HgZn7Te8 (Pm)

The starting structure is that of ZnTe (F-43m), with 1/8 of the Zn replaced by Hg in one ordered arrangement.

Structure relaxed by PBEsol in the program VASP. Relaxed separately: the machine-learned potential PET-OMat-S.

Computing times, on virtual CPUs of a shared server
Method | k-points | One run
PBEsol (VASP) | 3×6×2 | not given
MS2 (GPAW) | 3×6×2 | 9.3 min on 8 CPUs
PET-OMat-S | n/a | under 1 s on 1 CPU
One run is the wall time to compute the 16-atom cell from scratch, at fixed geometry with those k-points, plus any analysis of its bands, orbitals and charges, which differs between methods.

The crystal is monoclinic (Pm). Its primitive cell in fractional coordinates:
a, b, c = 7.503, 4.332, 14.369 Å; α, β, γ = 90°, 100.02°, 90°
Zn 0.1241 0.5 0.8758
Zn 0.3715 0.5 0.6195
Zn 0.8755 0 0.6222
Zn 0.1247 0 0.3745
Zn 0.6247 0.5 0.3751
Zn 0.8799 0.5 0.1291
Zn 0.3725 0 0.1273
Te 0.4196 0.5 0.8042
Te 0.9511 0 0.8084
Te 0.1861 0 0.5594
Te 0.6874 0.5 0.562
Te 0.9388 0.5 0.3149
Te 0.4369 0 0.3137
Te 0.6914 0 0.0738
Te 0.1875 0.5 0.0627
Hg 0.6284 0 0.8774

Zn has 4 Te at 2.60 to 2.65 Å; Hg has 4 Te at 2.77 to 2.78 Å.

Property | Method and value
Formation energy (eV/atom) | PBEsol gives −0.360, PET-OMat-S gives −0.429
Bulk modulus (GPa) | PET-OMat-S gives 40

At 0 K, PBEsol finds no imaginary vibration at the zone centre.